Computed properties of CoIr3Ge2Si2 (P4mm)

CoIr3Ge2Si2 was derived from CoNi3Ge2Si2 (Cmm2; itself made from NiSi by substitution) by replacing Ni by Ir.

Structure relaxed by PBEsol in the program VASP. Relaxed separately: the machine-learned potential PET-OMat-S.

Computing times, on virtual CPUs of a shared server
Method | k-points | One run
PBEsol (VASP) | 9×9×9 | 4.1 min on 2 CPUs
PET-OMat-S | n/a | under 1 s on 1 CPU
One run is the wall time to compute the 8-atom cell from scratch, at fixed geometry with those k-points, plus any analysis of its bands, orbitals and charges, which differs between methods.

A machine-learned potential finds that this structure, once disturbed, distorts and gains at least 49 meV per atom. The density of states is a broadened average over interpolated bands, and can be 20% or more from the value at the Fermi level itself. The spins were started parallel, and another order may lie lower.

The crystal is tetragonal (P4mm). Its primitive cell in JSON:
{"lattice_angstrom": [[0.0, 3.2553, -3.2553], [0.0, 3.2553, 3.2553], [5.2076, 0.0, 0.0]], "species": ["Si", "Si", "Co", "Ir", "Ir", "Ir", "Ge", "Ge"], "fractional": [[0.5, 0.5, 0.1598], [0.0, 0.0, 0.146], [0.0, 0.0, 0.6893], [0.0, 0.5, 0.3208], [0.5, 0.5, 0.6806], [0.5, 0.0, 0.3208], [0.0, 0.5, 0.8413], [0.5, 0.0, 0.8413]]}

Formation energy (eV/atom): PBEsol gives −0.273, PET-OMat-S gives −0.238
Spin moment per atom (μB): PBEsol gives 0.10
Volume per atom (Å³): PBEsol gives 13.80, PET-OMat-S gives 14.25
Density of states at E_F (states/eV per atom): PBEsol gives 0.82

It has no band gap in PBEsol, and the states at the Fermi level are mainly Ir d and Co d. Local-orbital PBEsol in the program CP2K has no result, as it didn't converge within the allowed steps.

At 0 K, PET-OMat-S finds it unstable, with imaginary vibration at the zone centre (down to 92i cm⁻¹).